Relaxed structures: MnAlGe

In MnAlGe, one Ge atom in 8 was replaced by In, Sn or Sb. All runs used one cell of 24 atoms, in which the atoms and the lattice relaxed.

MnAlGe (P4/nmm), spin-polarized, relaxed in r2SCAN+rVV10:
{"group": "P4/nmm", "origin": 2, "cell": {"a": 3.846, "c": 5.969}, "sites": [["Al", "2c", 0.25, 0.25, 0.3001], ["Ge", "2c", 0.25, 0.25, 0.7182], ["Mn", "2a", 0.25, 0.75, 0]]}

In substituting for Ge in MnAlGe (P4/nmm), 1 in 8, spin-polarized, relaxed in r2SCAN:
{"group": "I4mm", "cell": {"a": 7.761, "c": 12.062}, "sites": [["Al", "2a", 0, 0, 0.1385], ["Al", "2a", 0, 0, 0.6466], ["Al", "4b", 0, 0.5, 0.1515], ["Al", "8c", 0.2469, 0.2469, 0.8517], ["Ge", "2a", 0, 0, 0.858], ["Ge", "4b", 0, 0.5, 0.3602], ["Ge", "8c", 0.2497, 0.2497, 0.1415], ["In", "2a", 0, 0, 0.3512], ["Mn", "8d", 0, 0.2507, 0.9997], ["Mn", "8d", 0, 0.2565, 0.5027]]}

In substituting for Ge in MnAlGe (P4/nmm), 1 in 8, spin-polarized, relaxed in PBEsol:
{"group": "I4mm", "cell": {"a": 7.728, "c": 11.81}, "sites": [["Al", "2a", 0, 0, 0.1346], ["Al", "2a", 0, 0, 0.6443], ["Al", "4b", 0, 0.5, 0.15], ["Al", "8c", 0.2474, 0.2474, 0.8541], ["Ge", "2a", 0, 0, 0.8625], ["Ge", "4b", 0, 0.5, 0.3631], ["Ge", "8c", 0.2496, 0.2496, 0.1383], ["In", "2a", 0, 0, 0.3523], ["Mn", "8d", 0, 0.2526, 0.9995], ["Mn", "8d", 0, 0.2565, 0.5031]]}

In substituting for Ge in MnAlGe (P4/nmm), 1 in 8, spin-polarized, relaxed in r2SCAN+rVV10:
{"group": "I4mm", "cell": {"a": 7.733, "c": 12.041}, "sites": [["Al", "2a", 0, 0, 0.1384], ["Al", "2a", 0, 0, 0.6471], ["Al", "4b", 0, 0.5, 0.1516], ["Al", "8c", 0.247, 0.247, 0.8515], ["Ge", "2a", 0, 0, 0.8583], ["Ge", "4b", 0, 0.5, 0.3603], ["Ge", "8c", 0.2496, 0.2496, 0.1415], ["In", "2a", 0, 0, 0.3508], ["Mn", "8d", 0, 0.2508, 0.9997], ["Mn", "8d", 0, 0.2558, 0.5027]]}

In substituting for Ge in MnAlGe (P4/nmm), 1 in 8, spin-polarized, relaxed in HSE06 (doubtful):
{"group": "I4mm", "cell": {"a": 8.188, "c": 12.169}, "sites": [["Al", "2a", 0, 0, 0.1413], ["Al", "2a", 0, 0, 0.6502], ["Al", "4b", 0, 0.5, 0.1546], ["Al", "8c", 0.2478, 0.2478, 0.8481], ["Ge", "2a", 0, 0, 0.8591], ["Ge", "4b", 0, 0.5, 0.3613], ["Ge", "8c", 0.2495, 0.2495, 0.6405], ["In", "2a", 0, 0, 0.3531], ["Mn", "8d", 0, 0.251, 0.0001], ["Mn", "8d", 0, 0.2547, 0.5025]]}

Sn substituting for Ge in MnAlGe (P4/nmm), 1 in 8, spin-polarized, relaxed in r2SCAN:
{"group": "I4mm", "cell": {"a": 7.793, "c": 12.033}, "sites": [["Al", "2a", 0, 0, 0.1377], ["Al", "2a", 0, 0, 0.6473], ["Al", "4b", 0, 0.5, 0.1513], ["Al", "8c", 0.2442, 0.2442, 0.8515], ["Ge", "2a", 0, 0, 0.8583], ["Ge", "4b", 0, 0.5, 0.36], ["Ge", "8c", 0.2498, 0.2498, 0.6416], ["Mn", "8d", 0, 0.2498, 0.0002], ["Mn", "8d", 0, 0.2564, 0.5021], ["Sn", "2a", 0, 0, 0.3523]]}

Sn substituting for Ge in MnAlGe (P4/nmm), 1 in 8, spin-polarized, relaxed in PBEsol:
{"group": "I4mm", "cell": {"a": 7.759, "c": 11.715}, "sites": [["Al", "2a", 0, 0, 0.1303], ["Al", "2a", 0, 0, 0.6453], ["Al", "4b", 0, 0.5, 0.1497], ["Al", "8c", 0.2444, 0.2444, 0.855], ["Ge", "2a", 0, 0, 0.8666], ["Ge", "4b", 0, 0.5, 0.3629], ["Ge", "8c", 0.2499, 0.2499, 0.6375], ["Mn", "8d", 0, 0.2558, 0.502], ["Mn", "8d", 0, 0.2561, 0.0005], ["Sn", "2a", 0, 0, 0.3527]]}

Sn substituting for Ge in MnAlGe (P4/nmm), 1 in 8, spin-polarized, relaxed in r2SCAN+rVV10:
{"group": "I4mm", "cell": {"a": 7.764, "c": 12.013}, "sites": [["Al", "2a", 0, 0, 0.1376], ["Al", "2a", 0, 0, 0.6477], ["Al", "4b", 0, 0.5, 0.1515], ["Al", "8c", 0.2442, 0.2442, 0.8514], ["Ge", "2a", 0, 0, 0.8587], ["Ge", "4b", 0, 0.5, 0.36], ["Ge", "8c", 0.2499, 0.2499, 0.6415], ["Mn", "8d", 0, 0.2501, 0.0002], ["Mn", "8d", 0, 0.256, 0.5021], ["Sn", "2a", 0, 0, 0.3519]]}

Sn substituting for Ge in MnAlGe (P4/nmm), 1 in 8, spin-polarized, relaxed in HSE06 (doubtful):
{"group": "I4mm", "cell": {"a": 8.17, "c": 12.208}, "sites": [["Al", "2a", 0, 0, 0.1397], ["Al", "2a", 0, 0, 0.6515], ["Al", "4b", 0, 0.5, 0.1545], ["Al", "8c", 0.2446, 0.2446, 0.8479], ["Ge", "2a", 0, 0, 0.8594], ["Ge", "4b", 0, 0.5, 0.3606], ["Ge", "8c", 0.2497, 0.2497, 0.6409], ["Mn", "8d", 0, 0.2519, 0.0005], ["Mn", "8d", 0, 0.2543, 0.5023], ["Sn", "2a", 0, 0, 0.3526]]}

Sb substituting for Ge in MnAlGe (P4/nmm), 1 in 8, spin-polarized, relaxed in r2SCAN:
{"group": "I4mm", "cell": {"a": 7.828, "c": 12.018}, "sites": [["Al", "2a", 0, 0, 0.1377], ["Al", "2a", 0, 0, 0.6469], ["Al", "4b", 0, 0.5, 0.1513], ["Al", "8c", 0.2423, 0.2423, 0.8513], ["Ge", "2a", 0, 0, 0.8579], ["Ge", "4b", 0, 0.5, 0.3597], ["Ge", "8c", 0.2496, 0.2496, 0.6415], ["Mn", "8d", 0, 0.2467, 0.0002], ["Mn", "8d", 0, 0.2599, 0.5022], ["Sb", "2a", 0, 0, 0.3548]]}

Sb substituting for Ge in MnAlGe (P4/nmm), 1 in 8, spin-polarized, relaxed in PBEsol:
{"group": "I4mm", "cell": {"a": 7.787, "c": 11.619}, "sites": [["Al", "2a", 0, 0, 0.1259], ["Al", "2a", 0, 0, 0.6474], ["Al", "4b", 0, 0.5, 0.1486], ["Al", "8c", 0.2417, 0.2417, 0.8555], ["Ge", "2a", 0, 0, 0.8706], ["Ge", "4b", 0, 0.5, 0.3634], ["Ge", "8c", 0.2499, 0.2499, 0.637], ["Mn", "8d", 0, 0.2533, 0.5011], ["Mn", "8d", 0, 0.258, 0.0011], ["Sb", "2a", 0, 0, 0.3534]]}

Sb substituting for Ge in MnAlGe (P4/nmm), 1 in 8, spin-polarized, relaxed in r2SCAN+rVV10:
{"group": "I4mm", "cell": {"a": 7.798, "c": 11.999}, "sites": [["Al", "2a", 0, 0, 0.1376], ["Al", "2a", 0, 0, 0.6474], ["Al", "4b", 0, 0.5, 0.1515], ["Al", "8c", 0.2423, 0.2423, 0.8511], ["Ge", "2a", 0, 0, 0.8582], ["Ge", "4b", 0, 0.5, 0.3597], ["Ge", "8c", 0.2497, 0.2497, 0.6415], ["Mn", "8d", 0, 0.2472, 0.0002], ["Mn", "8d", 0, 0.2591, 0.5021], ["Sb", "2a", 0, 0, 0.3544]]}

Sb substituting for Ge in MnAlGe (P4/nmm), 1 in 8, spin-polarized, relaxed in HSE06 (doubtful):
{"group": "I4mm", "cell": {"a": 8.166, "c": 12.274}, "sites": [["Al", "2a", 0, 0, 0.1383], ["Al", "2a", 0, 0, 0.6532], ["Al", "4b", 0, 0.5, 0.155], ["Al", "8c", 0.2416, 0.2416, 0.8468], ["Ge", "2a", 0, 0, 0.8602], ["Ge", "4b", 0, 0.5, 0.3597], ["Ge", "8c", 0.2498, 0.2498, 0.1413], ["Mn", "8d", 0, 0.2528, 0.0007], ["Mn", "8d", 0, 0.2541, 0.5028], ["Sb", "2a", 0, 0, 0.3524]]}
